Crystal record: TiAgGa (P4/nmm)

TiAgGa was derived from VAgGa (P4/nmm) by replacing V by Ti.

The geometry is from r2SCAN (500 eV cutoff) under symmetry constraints. Values from the hybrid HSE06 follow a separate relaxation.

Computing times, on virtual CPUs of a shared Intel Xeon server
Method | k-points | One run
r2SCAN | 11×11×4 | 62 s on 1 CPU
r2SCAN+SOC | 11×11×4 | 1.8 min on 16 CPUs
HSE06 | 9×9×3 | 50 s on 4 CPUs
PBEsol+DMFT (w2dynamics) | 14×14×4 | not given
One run is the wall time to compute the 6-atom cell from scratch, at fixed geometry with those k-points, plus any analysis of its bands, orbitals and charges, which differs between methods. DMFT's k-points and times are for primitive cells, which can have fewer atoms, and one run covers its bands and all the iterations of its loop.

The cell's proportions changed by 40% as it relaxed. The plasma energy is the unscreened one, from the bands' slopes on the Fermi surface, which was sampled on a fine grid of its own, and not on the k-mesh. It is not the plasmon's energy, which is shifted by transitions between bands. Among metals that have been measured, Drude fits to optical data mostly come within 10% of such values for simple and noble metals. They are up to about 40% lower for transition metals and their compounds, and lower still for strongly correlated ones. The mean over directions is a root mean square. The resistivity is only the part that phonons cause in a perfect, ordered crystal, by the Boltzmann equation with harmonic phonons and no thermal expansion. In tests, half of 74 compounds measured 1.1 to 2 times r2SCAN's value, or 1.2 to 2.1 times PBEsol's, in part from their defects. A quarter measured more, carbides often several times as much, and a few about a third less than was computed. With a mean free path under about 3 nm a real metal's resistivity begins to saturate. That is left out, and may be why PBEsol puts titanium's and vanadium's about 25% high. Vanadium's is 60% high in r2SCAN, which makes its coupling too strong. The mean over directions is the inverse of the mean conductivity, and is near a polycrystal's value. HSE06 tends to make a metal's bands too wide and its moments too large, so a GGA is often nearer to measurement.

Property | r2SCAN | HSE06
Formation energy (eV/atom) | −0.168 | −0.177
Volume per atom (Å³) | 16.39 | 16.59
Resistivity from phonons at 300 K (mean over directions), in μΩ cm | 62.8 | n/a
Drude plasma energy (mean over directions), in eV | 3.63 | n/a

It has no band gap in r2SCAN, and the states at the Fermi level are mainly Ti d. It has none in HSE06 either. Dynamical mean-field theory (PBEsol+DMFT in w2dynamics; U = 3.7 eV and J = 0.57 eV on Ti d) describes the paramagnet at 600 K. Such results depend on U and J. The paramagnet is a Fermi liquid. It has a mass enhancement of 1.2 and no large unscreened d moment.

At 0 K, r2SCAN finds no imaginary vibration in a supercell of 300 atoms.

The crystal is tetragonal (P4/nmm). Its primitive cell in JSON:
{"lattice_angstrom": [[2.8799, 0.0, 0.0], [0.0, 2.8799, 0.0], [0.0, 0.0, 11.8603]], "species": ["Ti", "Ti", "Ga", "Ga", "Ag", "Ag"], "fractional": [[0.5, 0.0, 0.0887], [0.0, 0.5, 0.9113], [0.5, 0.0, 0.7518], [0.0, 0.5, 0.2482], [0.5, 0.0, 0.4107], [0.0, 0.5, 0.5893]]}